Relaxed structures: LaYAgZn

Films of LaYAgZn with (110) faces were cut to different thicknesses. Each has the bulk's composition, and bare surfaces. The in-plane lattice was held at the bulk's, and all atoms relaxed.

The (110) surface of LaYAgZn (F-43m), 7.7 Å film, relaxed in r2SCAN:
12
Lattice="7.4066 0 0 0 5.2372 0 0 0 18.1654" pbc="T T F"
La 3.625 2.619 6.344
Zn 1.765 0 6.527
Ag 5.583 0 6.72
Y 7.39 2.619 6.672
La 0.095 0 9.083
Y 3.735 0 9.083
Ag 2.141 2.619 9.083
Zn 5.446 2.619 9.083
Ag 5.583 0 11.445
Y 7.39 2.619 11.493
Zn 1.765 0 11.638
La 3.625 2.619 11.822

The (110) surface of LaYAgZn (F-43m), 7.7 Å film, relaxed in PBEsol:
12
Lattice="7.3031 0 0 0 5.1641 0 0 0 18.1654" pbc="T T F"
La 3.6 2.582 6.37
Zn 1.756 0 6.581
Ag 5.486 0 6.748
Y 7.284 2.582 6.703
La 0.07 0 9.083
Y 3.664 0 9.083
Ag 2.124 2.582 9.083
Zn 5.359 2.582 9.083
Ag 5.486 0 11.417
Y 7.284 2.582 11.462
Zn 1.756 0 11.585
La 3.6 2.582 11.796

The (110) surface of LaYAgZn (F-43m), 10.3 Å film, relaxed in r2SCAN:
16
Lattice="7.4066 0 0 0 5.2372 0 0 0 20.7481" pbc="T T F"
La 3.697 2.619 6.323
Y 7.403 2.619 6.529
Zn 1.752 0 6.638
Ag 5.657 0 6.756
Ag 1.913 2.619 8.82
Zn 5.507 2.619 8.85
Y 3.689 0 9.061
La 0.008 0 9.249
La 3.712 2.619 11.499
Y 7.392 2.619 11.687
Zn 1.804 0 11.898
Ag 5.616 0 11.928
Ag 1.954 2.619 13.992
Zn 5.455 2.619 14.111
Y 3.7 0 14.219
La 7.4 0 14.425

The (110) surface of LaYAgZn (F-43m), 10.3 Å film, relaxed in PBEsol:
16
Lattice="7.3031 0 0 0 5.1641 0 0 0 20.7481" pbc="T T F"
La 3.649 2.582 6.365
Y 7.295 2.582 6.556
Zn 1.73 0 6.71
Ag 5.568 0 6.827
Ag 1.88 2.582 8.823
Zn 5.442 2.582 8.862
Y 3.638 0 9.107
La 0.01 0 9.279
La 3.661 2.582 11.469
Y 7.289 2.582 11.641
Zn 1.791 0 11.886
Ag 5.531 0 11.925
Ag 1.917 2.582 13.921
Zn 5.382 2.582 14.038
Y 3.644 0 14.192
La 7.3 0 14.383

The (110) surface of LaYAgZn (F-43m), 12.9 Å film, relaxed in r2SCAN:
20
Lattice="7.4066 0 0 0 5.2372 0 0 0 23.3308" pbc="T T F"
La 3.692 2.619 6.264
Zn 1.727 0 6.595
Y 0 2.619 6.6
Ag 5.69 0 6.72
Ag 2.015 2.619 8.863
Zn 5.46 2.619 8.909
Y 3.716 0 8.976
La 0.037 0 9.248
Zn 1.949 0 11.665
Ag 5.381 0 11.665
La 3.621 2.619 11.665
Y 7.332 2.619 11.665
La 0.037 0 14.083
Y 3.716 0 14.355
Zn 5.46 2.619 14.422
Ag 2.015 2.619 14.468
Ag 5.69 0 16.611
Zn 1.727 0 16.736
Y 0 2.619 16.73
La 3.692 2.619 17.067

The (110) surface of LaYAgZn (F-43m), 12.9 Å film, relaxed in PBEsol:
20
Lattice="7.3031 0 0 0 5.1641 0 0 0 23.3308" pbc="T T F"
La 3.649 2.582 6.333
Y 7.295 2.582 6.646
Zn 1.712 0 6.683
Ag 5.592 0 6.797
Ag 1.981 2.582 8.888
Zn 5.392 2.582 8.944
Y 3.657 0 9.033
La 0.03 0 9.284
Zn 1.92 0 11.665
Ag 5.315 0 11.665
La 3.581 2.582 11.665
Y 7.248 2.582 11.665
La 0.03 0 14.047
Y 3.657 0 14.297
Ag 1.981 2.582 14.442
Zn 5.392 2.582 14.387
Ag 5.592 0 16.533
Zn 1.712 0 16.648
Y 7.295 2.582 16.685
La 3.649 2.582 16.998

The (110) surface of LaYAgZn (F-43m), 15.5 Å film, relaxed in r2SCAN:
24
Lattice="7.4066 0 0 0 5.2372 0 0 0 25.9136" pbc="T T F"
La 3.697 2.619 6.252
Y 7.405 2.619 6.536
Zn 1.765 0 6.583
Ag 5.647 0 6.707
Ag 2.001 2.619 8.808
Zn 5.463 2.619 8.843
Y 3.709 0 9.026
La 0.034 0 9.175
La 3.673 2.619 11.606
Y 7.382 2.619 11.593
Zn 1.864 0 11.759
Ag 5.503 0 11.761
Ag 1.8 2.619 14.152
Zn 5.567 2.619 14.155
Y 3.678 0 14.321
La 7.377 0 14.307
La 3.737 2.619 16.739
Y 0.006 2.619 16.887
Zn 1.76 0 17.07
Ag 5.704 0 17.105
Ag 1.943 2.619 19.207
Zn 5.468 2.619 19.331
Y 3.702 0 19.378
La 7.4 0 19.662

The (110) surface of LaYAgZn (F-43m), 15.5 Å film, relaxed in PBEsol:
24
Lattice="7.3031 0 0 0 5.1641 0 0 0 25.9136" pbc="T T F"
La 3.651 2.582 6.329
Y 7.296 2.582 6.599
Zn 1.75 0 6.698
Ag 5.549 0 6.815
Ag 1.964 2.582 8.843
Zn 5.394 2.582 8.888
Y 3.651 0 9.109
La 0.027 0 9.246
La 3.629 2.582 11.607
Y 7.286 2.582 11.596
Zn 1.842 0 11.798
Ag 5.434 0 11.807
Ag 1.782 2.582 14.106
Zn 5.493 2.582 14.116
Y 3.634 0 14.318
La 7.28 0 14.306
La 3.678 2.582 16.668
Y 7.302 2.582 16.804
Zn 1.742 0 17.026
Ag 5.615 0 17.07
Ag 1.897 2.582 19.098
Zn 5.402 2.582 19.216
Y 3.644 0 19.314
La 0 0 19.585
